Relaxed structures: CsIrS2

In CsIrS2, every Cs atom was replaced by K or Rb. Each began in the structure of CsIrS2, and the atoms and the lattice relaxed within its symmetry.

CsIrS2 (R3m), relaxed in LDA (SIESTA):
{"group": "R3m", "cell": {"a": 3.707, "c": 21.349}, "sites": [["Cs", "3a", 0, 0, 0.0004], ["Ir", "3a", 0, 0, 0.8289], ["S", "3a", 0, 0, 0.2135], ["S", "3a", 0, 0, 0.4463]]}

KIrS2 (R3m), relaxed in PBEsol (VASP):
{"group": "R3m", "cell": {"a": 3.689, "c": 20.132}, "sites": [["Ir", "3a", 0, 0, 0.8293], ["K", "3a", 0, 0, 0.9999], ["S", "3a", 0, 0, 0.2178], ["S", "3a", 0, 0, 0.4421]]}

KIrS2 (R3m), relaxed in LDA (SIESTA):
{"group": "R3m", "cell": {"a": 3.659, "c": 19.758}, "sites": [["Ir", "3a", 0, 0, 0.8288], ["K", "3a", 0, 0, 0.0008], ["S", "3a", 0, 0, 0.2191], ["S", "3a", 0, 0, 0.4404]]}

RbIrS2 (R3m), relaxed in PBEsol (VASP):
{"group": "R3m", "cell": {"a": 3.71, "c": 20.852}, "sites": [["Ir", "3a", 0, 0, 0.8292], ["Rb", "3a", 0, 0, 0.0001], ["S", "3a", 0, 0, 0.2152], ["S", "3a", 0, 0, 0.4446]]}

RbIrS2 (R3m), relaxed in LDA (SIESTA):
{"group": "R3m", "cell": {"a": 3.68, "c": 20.562}, "sites": [["Ir", "3a", 0, 0, 0.171], ["Rb", "3a", 0, 0, 0.9996], ["S", "3a", 0, 0, 0.5566], ["S", "3a", 0, 0, 0.7837]]}

RbIrS2 (R3m), held on the lattice of CsIrS2, relaxed in r2SCAN (VASP):
{"group": "R3m", "cell": {"a": 3.755, "c": 22.245}, "sites": [["Ir", "3a", 0, 0, 0.1703], ["Rb", "3a", 0, 0, 0.0008], ["S", "3a", 0, 0, 0.5539], ["S", "3a", 0, 0, 0.7859]]}

RbIrS2 (R3m), held on the lattice of CsIrS2, relaxed in PBEsol (VASP):
{"group": "R3m", "cell": {"a": 3.739, "c": 21.643}, "sites": [["Ir", "3a", 0, 0, 0.8294], ["Rb", "3a", 0, 0, 0.9999], ["S", "3a", 0, 0, 0.2135], ["S", "3a", 0, 0, 0.4463]]}

RbIrS2 (R3m), held on the lattice of CsIrS2, relaxed in LDA (SIESTA):
{"group": "R3m", "cell": {"a": 3.707, "c": 21.351}, "sites": [["Ir", "3a", 0, 0, 0.8293], ["Rb", "3a", 0, 0, 0.0001], ["S", "3a", 0, 0, 0.2148], ["S", "3a", 0, 0, 0.445]]}
